Relaxed structures: Sb6S4Se2Te3

In Sb6S4Se2Te3, every Sb atom was replaced by In or Bi. Each began in the structure of Sb6S4Se2Te3, and the atoms and the lattice relaxed within its symmetry.

Sb6S4Se2Te3 (Cm), relaxed in rev-vdW-DF2 (VASP):
{"group": "Cm", "cell": {"a": 21.195, "b": 4.08, "c": 9.98, "beta": 104.37}, "sites": [["S", "2a", 0.0003, 0, 0.0082], ["S", "2a", 0.0884, 0.5, 0.3351], ["S", "2a", 0.3358, 0, 0.9959], ["S", "2a", 0.4291, 0.5, 0.329], ["Sb", "2a", 0.0319, 0.5, 0.8195], ["Sb", "2a", 0.128, 0, 0.1933], ["Sb", "2a", 0.201, 0, 0.8209], ["Sb", "2a", 0.3066, 0.5, 0.1852], ["Sb", "2a", 0.3702, 0.5, 0.822], ["Sb", "2a", 0.4661, 0, 0.1833], ["Se", "2a", 0.1658, 0.5, 0.0131], ["Se", "2a", 0.4055, 0, 0.6572], ["Te", "2a", 0.0669, 0, 0.6341], ["Te", "2a", 0.2346, 0.5, 0.6343], ["Te", "2a", 0.27, 0, 0.3688]]}

Bi6S4Se2Te3 (Cm), relaxed in rev-vdW-DF2 (VASP):
{"group": "Cm", "cell": {"a": 21.756, "b": 4.185, "c": 10.135, "beta": 104.56}, "sites": [["Bi", "2a", 0.0319, 0.5, 0.817], ["Bi", "2a", 0.129, 0, 0.1986], ["Bi", "2a", 0.2003, 0, 0.8168], ["Bi", "2a", 0.3057, 0.5, 0.1864], ["Bi", "2a", 0.3699, 0.5, 0.8175], ["Bi", "2a", 0.466, 0, 0.1871], ["S", "2a", 0.0901, 0.5, 0.3397], ["S", "2a", 0.3362, 0, 0.9972], ["S", "2a", 0.4296, 0.5, 0.3323], ["S", "2a", 0.4999, 0.5, 0.0074], ["Se", "2a", 0.166, 0.5, 0.0127], ["Se", "2a", 0.405, 0, 0.654], ["Te", "2a", 0.0666, 0, 0.631], ["Te", "2a", 0.2345, 0.5, 0.6315], ["Te", "2a", 0.2694, 0, 0.3708]]}

In6S4Se2Te3 (Cm), held on the lattice of Sb6S4Se2Te3, relaxed in rev-vdW-DF2 (VASP):
{"group": "Cm", "cell": {"a": 21.193, "b": 4.079, "c": 9.981, "beta": 104.37}, "sites": [["In", "2a", 0.0399, 0.5, 0.7942], ["In", "2a", 0.1322, 0, 0.1762], ["In", "2a", 0.199, 0, 0.8073], ["In", "2a", 0.3089, 0.5, 0.1928], ["In", "2a", 0.3778, 0.5, 0.8059], ["In", "2a", 0.4715, 0, 0.1865], ["S", "2a", 0.0778, 0, 0.678], ["S", "2a", 0.1421, 0.5, 0.9908], ["S", "2a", 0.4192, 0, 0.689], ["S", "2a", 0.4795, 0.5, 0.0072], ["Se", "2a", 0.0955, 0.5, 0.3189], ["Se", "2a", 0.3152, 0, 0.9996], ["Te", "2a", 0.2437, 0.5, 0.6504], ["Te", "2a", 0.2608, 0, 0.3433], ["Te", "2a", 0.4369, 0.5, 0.3601]]}
